Relaxed structures: Ta2O5

In Ta2O5, every Ta atom was replaced by V or Nb. Each began in the structure of Ta2O5, and the atoms and the lattice relaxed within its symmetry.

V2O5 (I4/mmm), unstable to distortion according to a learned potential, relaxed in PBE (GPAW):
{"group": "I4/mmm", "cell": {"a": 4.991, "c": 8.833}, "sites": [["O", "2a", 0, 0, 0], ["O", "8f", 0.25, 0.25, 0.25], ["V", "4e", 0, 0, 0.1995]]}

V2O5 (I4/mmm), unstable to distortion according to a learned potential, relaxed in PBEsol (CP2K):
{"group": "I4/mmm", "cell": {"a": 4.95, "c": 8.768}, "sites": [["O", "2a", 0, 0, 0], ["O", "8f", 0.25, 0.25, 0.25], ["V", "4e", 0, 0, 0.1997]]}

Nb2O5 (I4/mmm), unstable to distortion according to a learned potential, relaxed in PBE (GPAW):
{"group": "I4/mmm", "cell": {"a": 5.253, "c": 9.62}, "sites": [["Nb", "4e", 0, 0, 0.1964], ["O", "2a", 0, 0, 0], ["O", "8f", 0.25, 0.25, 0.25]]}

Nb2O5 (I4/mmm), unstable to distortion according to a learned potential, relaxed in PBEsol (CP2K):
{"group": "I4/mmm", "cell": {"a": 5.252, "c": 9.667}, "sites": [["Nb", "4e", 0, 0, 0.1961], ["O", "2a", 0, 0, 0], ["O", "8f", 0.25, 0.25, 0.25]]}

V2O5 (I4/mmm), held on the lattice of Ta2O5, spin-polarized, relaxed in PBEsol (CP2K):
{"group": "I4/mmm", "cell": {"a": 5.226, "c": 9.498}, "sites": [["O", "2a", 0, 0, 0], ["O", "8f", 0.25, 0.25, 0.25], ["V", "4e", 0, 0, 0.1968]]}
